Relaxed structures: Co2PF

Hydrostatic pressure was applied to Co2PF. The atoms and the lattice relaxed at each pressure.

Co2PF (R-3m), at 2 GPa, relaxed in PBEsol (Quantum ESPRESSO):
{"group": "R-3m", "cell": {"a": 2.66, "c": 19.472}, "sites": [["Co", "6c", 0, 0, 0.2461], ["F", "3a", 0, 0, 0], ["P", "3b", 0, 0, 0.5]]}

Co2PF (R-3m), at 4 GPa, relaxed in PBEsol (Quantum ESPRESSO):
{"group": "R-3m", "cell": {"a": 2.649, "c": 19.442}, "sites": [["Co", "6c", 0, 0, 0.2462], ["F", "3a", 0, 0, 0], ["P", "3b", 0, 0, 0.5]]}

Co2PF (R-3m), at 6 GPa, relaxed in PBEsol (Quantum ESPRESSO):
{"group": "R-3m", "cell": {"a": 2.638, "c": 19.412}, "sites": [["Co", "6c", 0, 0, 0.2464], ["F", "3a", 0, 0, 0], ["P", "3b", 0, 0, 0.5]]}
